Relaxed structures: Ge5S2Se3

In Ge5S2Se3, every Ge atom was replaced by Sn or Pb. Each began in the structure of Ge5S2Se3, and the atoms and the lattice relaxed within its symmetry.

Ge5S2Se3 (R-3m), unstable to distortion according to a learned potential, relaxed in PBE (VASP):
{"group": "R-3m", "cell": {"a": 3.941, "c": 48.232}, "sites": [["Ge", "3a", 0, 0, 0], ["Ge", "6c", 0, 0, 0.2011], ["Ge", "6c", 0, 0, 0.4022], ["S", "6c", 0, 0, 0.1005], ["Se", "3b", 0, 0, 0.5], ["Se", "6c", 0, 0, 0.2989]]}

Sn5S2Se3 (R-3m), relaxed in PBE (VASP):
{"group": "R-3m", "cell": {"a": 4.225, "c": 51.704}, "sites": [["S", "6c", 0, 0, 0.1005], ["Se", "3b", 0, 0, 0.5], ["Se", "6c", 0, 0, 0.2989], ["Sn", "3a", 0, 0, 0], ["Sn", "6c", 0, 0, 0.2011], ["Sn", "6c", 0, 0, 0.4022]]}

Pb5S2Se3 (R-3m), relaxed in PBE (VASP):
{"group": "R-3m", "cell": {"a": 4.335, "c": 53.106}, "sites": [["Pb", "3a", 0, 0, 0], ["Pb", "6c", 0, 0, 0.201], ["Pb", "6c", 0, 0, 0.402], ["S", "6c", 0, 0, 0.1005], ["Se", "3b", 0, 0, 0.5], ["Se", "6c", 0, 0, 0.299]]}

Sn5S2Se3 (R-3m), held on the lattice of Ge5S2Se3, relaxed in PBE (VASP):
{"group": "R-3m", "cell": {"a": 3.941, "c": 48.227}, "sites": [["S", "6c", 0, 0, 0.1006], ["Se", "3b", 0, 0, 0.5], ["Se", "6c", 0, 0, 0.2986], ["Sn", "3a", 0, 0, 0], ["Sn", "6c", 0, 0, 0.2013], ["Sn", "6c", 0, 0, 0.4025]]}
